Relaxed structures: In2GaAlSb4

A uniaxial stress strained In2GaAlSb4 along [010]. Positive strain is tensile. Indices refer to the conventional cell of the ordered crystal (Pmm2). On the tetragonal axes of the simpler crystal in which Al and Ga aren't told apart, [010] is of the type <100>. The atoms and the rest of the lattice relaxed, so that the only stress is the imposed one.

In2GaAlSb4 (Pmm2), -2% uniaxial strain along [010], relaxed in LDA (VASP):
{"group": "Pmm2", "cell": {"a": 4.443, "b": 8.703, "c": 6.328}, "sites": [["Al", "1b", 0, 0.5, 0.9973], ["Ga", "1a", 0, 0, 0.9995], ["In", "2h", 0.5, 0.2483, 0.4981], ["Sb", "1c", 0.5, 0, 0.7706], ["Sb", "1d", 0.5, 0.5, 0.7653], ["Sb", "2g", 0, 0.2486, 0.2355]]}

In2GaAlSb4 (Pmm2), -1% uniaxial strain along [010], relaxed in LDA (VASP):
{"group": "Pmm2", "cell": {"a": 4.441, "b": 8.792, "c": 6.296}, "sites": [["Al", "1b", 0, 0.5, 0.9983], ["Ga", "1a", 0, 0, 0.0001], ["In", "2h", 0.5, 0.2484, 0.4991], ["Sb", "1c", 0.5, 0, 0.7697], ["Sb", "1d", 0.5, 0.5, 0.7646], ["Sb", "2g", 0, 0.2485, 0.2346]]}

In2GaAlSb4 (Pmm2), +1% uniaxial strain along [010], relaxed in LDA (VASP):
{"group": "Pmm2", "cell": {"a": 4.438, "b": 8.969, "c": 6.232}, "sites": [["Al", "1b", 0, 0.5, 0.0003], ["Ga", "1a", 0, 0, 0.0012], ["In", "2h", 0.5, 0.2487, 0.5009], ["Sb", "1c", 0.5, 0, 0.7677], ["Sb", "1d", 0.5, 0.5, 0.7634], ["Sb", "2g", 0, 0.2483, 0.2328]]}

In2GaAlSb4 (Pmm2), +2% uniaxial strain along [010], relaxed in LDA (VASP):
{"group": "Pmm2", "cell": {"a": 4.437, "b": 9.058, "c": 6.2}, "sites": [["Al", "1b", 0, 0.5, 0.0013], ["Ga", "1a", 0, 0, 0.0017], ["In", "2h", 0.5, 0.2488, 0.5019], ["Sb", "1c", 0.5, 0, 0.7667], ["Sb", "1d", 0.5, 0.5, 0.7628], ["Sb", "2g", 0, 0.2482, 0.2318]]}

In2GaAlSb4 (Pmm2), +2% uniaxial strain along [010], other dimensions held, relaxed in LDA (VASP):
{"group": "Pmm2", "cell": {"a": 4.439, "b": 9.058, "c": 6.265}, "sites": [["Al", "1b", 0, 0.5, 0.0012], ["Ga", "1a", 0, 0, 0.0018], ["In", "2h", 0.5, 0.2487, 0.502], ["Sb", "1c", 0.5, 0, 0.7666], ["Sb", "1d", 0.5, 0.5, 0.7624], ["Sb", "2g", 0, 0.2482, 0.232]]}
